Relaxed structures: TiGeO4

Hydrostatic pressure was applied to TiGeO4. The atoms and the lattice relaxed at each pressure.

TiGeO4 (F-43m), relaxed in WC (ABINIT):
{"group": "F-43m", "cell": {"a": 8.157}, "sites": [["Ge", "4c", 0.25, 0.25, 0.25], ["O", "16e", 0.1269, 0.1269, 0.3731], ["Ti", "4b", 0, 0, 0.5]]}

TiGeO4 (F-43m), relaxed in rSCAN (GPAW):
{"group": "F-43m", "cell": {"a": 8.17}, "sites": [["Ge", "4c", 0.25, 0.25, 0.25], ["O", "16e", 0.127, 0.127, 0.373], ["Ti", "4b", 0, 0, 0.5]]}

TiGeO4 (F-43m), relaxed in BLYP (SIESTA):
{"group": "F-43m", "cell": {"a": 8.298}, "sites": [["Ge", "4c", 0.25, 0.25, 0.25], ["O", "16e", 0.1264, 0.1264, 0.3736], ["Ti", "4b", 0, 0, 0.5]]}

TiGeO4 (F-43m), at 1.5 GPa, relaxed in r2SCAN (VASP) (doubtful: two programs disagree under PBEsol):
{"group": "F-43m", "cell": {"a": 8.125}, "sites": [["Ge", "4d", 0.25, 0.25, 0.75], ["O", "16e", 0.1273, 0.1273, 0.6273], ["Ti", "4b", 0, 0, 0.5]]}

TiGeO4 (F-43m), at 1.5 GPa, relaxed in PBEsol (GPAW) (doubtful: two programs disagree under PBEsol):
{"group": "F-43m", "cell": {"a": 8.161}, "sites": [["Ge", "4c", 0.25, 0.25, 0.25], ["O", "16e", 0.1265, 0.1265, 0.3735], ["Ti", "4b", 0, 0, 0.5]]}

TiGeO4 (F-43m), at 1.5 GPa, relaxed in WC (ABINIT):
{"group": "F-43m", "cell": {"a": 8.119}, "sites": [["Ge", "4d", 0.25, 0.25, 0.75], ["O", "16e", 0.1269, 0.1269, 0.6269], ["Ti", "4b", 0, 0, 0.5]]}

TiGeO4 (F-43m), at 1.5 GPa, relaxed in BLYP (SIESTA):
{"group": "F-43m", "cell": {"a": 8.255}, "sites": [["Ge", "4c", 0.25, 0.25, 0.25], ["O", "16e", 0.1264, 0.1264, 0.3736], ["Ti", "4b", 0, 0, 0.5]]}

TiGeO4 (F-43m), at 3 GPa, relaxed in r2SCAN (VASP) (doubtful: two programs disagree under PBEsol):
{"group": "F-43m", "cell": {"a": 8.09}, "sites": [["Ge", "4d", 0.25, 0.25, 0.75], ["O", "16e", 0.1273, 0.1273, 0.6273], ["Ti", "4b", 0, 0, 0.5]]}

TiGeO4 (F-43m), at 3 GPa, relaxed in PBEsol (GPAW) (doubtful: two programs disagree under PBEsol):
{"group": "F-43m", "cell": {"a": 8.125}, "sites": [["Ge", "4d", 0.25, 0.25, 0.75], ["O", "16e", 0.1265, 0.1265, 0.6265], ["Ti", "4b", 0, 0, 0.5]]}

TiGeO4 (F-43m), at 3 GPa, relaxed in WC (ABINIT):
{"group": "F-43m", "cell": {"a": 8.083}, "sites": [["Ge", "4d", 0.25, 0.25, 0.75], ["O", "16e", 0.1269, 0.1269, 0.6269], ["Ti", "4b", 0, 0, 0.5]]}

TiGeO4 (F-43m), at 3 GPa, relaxed in BLYP (SIESTA):
{"group": "F-43m", "cell": {"a": 8.213}, "sites": [["Ge", "4d", 0.25, 0.25, 0.75], ["O", "16e", 0.1264, 0.1264, 0.6264], ["Ti", "4b", 0, 0, 0.5]]}

TiGeO4 (F-43m), at 4.5 GPa, relaxed in r2SCAN (VASP) (doubtful: two programs disagree under PBEsol):
{"group": "F-43m", "cell": {"a": 8.057}, "sites": [["Ge", "4d", 0.25, 0.25, 0.75], ["O", "16e", 0.1273, 0.1273, 0.6273], ["Ti", "4b", 0, 0, 0.5]]}

TiGeO4 (F-43m), at 4.5 GPa, relaxed in PBEsol (GPAW) (doubtful: two programs disagree under PBEsol):
{"group": "F-43m", "cell": {"a": 8.092}, "sites": [["Ge", "4d", 0.25, 0.25, 0.75], ["O", "16e", 0.1264, 0.1264, 0.6264], ["Ti", "4b", 0, 0, 0.5]]}

TiGeO4 (F-43m), at 4.5 GPa, relaxed in WC (ABINIT):
{"group": "F-43m", "cell": {"a": 8.049}, "sites": [["Ge", "4c", 0.25, 0.25, 0.25], ["O", "16e", 0.1269, 0.1269, 0.3731], ["Ti", "4b", 0, 0, 0.5]]}

TiGeO4 (F-43m), at 4.5 GPa, relaxed in BLYP (SIESTA):
{"group": "F-43m", "cell": {"a": 8.176}, "sites": [["Ge", "4d", 0.25, 0.25, 0.75], ["O", "16e", 0.1265, 0.1265, 0.6265], ["Ti", "4b", 0, 0, 0.5]]}

TiGeO4 (F-43m), at 6 GPa, relaxed in r2SCAN (VASP) (doubtful: two programs disagree under PBEsol):
{"group": "F-43m", "cell": {"a": 8.026}, "sites": [["Ge", "4c", 0.25, 0.25, 0.25], ["O", "16e", 0.1273, 0.1273, 0.3727], ["Ti", "4b", 0, 0, 0.5]]}

TiGeO4 (F-43m), at 6 GPa, relaxed in PBEsol (GPAW) (doubtful: two programs disagree under PBEsol):
{"group": "F-43m", "cell": {"a": 8.06}, "sites": [["Ge", "4d", 0.25, 0.25, 0.75], ["O", "16e", 0.1264, 0.1264, 0.6264], ["Ti", "4b", 0, 0, 0.5]]}

TiGeO4 (F-43m), at 6 GPa, relaxed in WC (ABINIT):
{"group": "F-43m", "cell": {"a": 8.017}, "sites": [["Ge", "4c", 0.25, 0.25, 0.25], ["O", "16e", 0.1269, 0.1269, 0.3731], ["Ti", "4b", 0, 0, 0.5]]}

TiGeO4 (F-43m), at 6 GPa, relaxed in rSCAN (GPAW):
{"group": "F-43m", "cell": {"a": 8.039}, "sites": [["Ge", "4d", 0.25, 0.25, 0.75], ["O", "16e", 0.1268, 0.1268, 0.6268], ["Ti", "4b", 0, 0, 0.5]]}

TiGeO4 (F-43m), at 6 GPa, relaxed in BLYP (SIESTA):
{"group": "F-43m", "cell": {"a": 8.141}, "sites": [["Ge", "4c", 0.25, 0.25, 0.25], ["O", "16e", 0.1265, 0.1265, 0.3735], ["Ti", "4b", 0, 0, 0.5]]}
